Relaxed structures: MgZnO2

In MgZnO2, every Mg atom was replaced by Ca, Cu or Cd. Each began in the structure of MgZnO2, and the atoms and the lattice relaxed within its symmetry.

CaZnO2 (P-4m2), relaxed in PBE (VASP):
{"group": "P-4m2", "cell": {"a": 3.583, "c": 4.632}, "sites": [["Ca", "1a", 0, 0, 0], ["O", "2g", 0, 0.5, 0.2874], ["Zn", "1c", 0.5, 0.5, 0.5]]}

CuZnO2 (P-4m2), spin-polarized, relaxed in PBE (VASP):
{"group": "P-4m2", "cell": {"a": 3.206, "c": 4.713}, "sites": [["Cu", "1a", 0, 0, 0], ["O", "2g", 0, 0.5, 0.2503], ["Zn", "1c", 0.5, 0.5, 0.5]]}

CdZnO2 (P-4m2), relaxed in PBE (VASP):
{"group": "P-4m2", "cell": {"a": 3.424, "c": 4.968}, "sites": [["Cd", "1a", 0, 0, 0], ["O", "2g", 0, 0.5, 0.2847], ["Zn", "1c", 0.5, 0.5, 0.5]]}
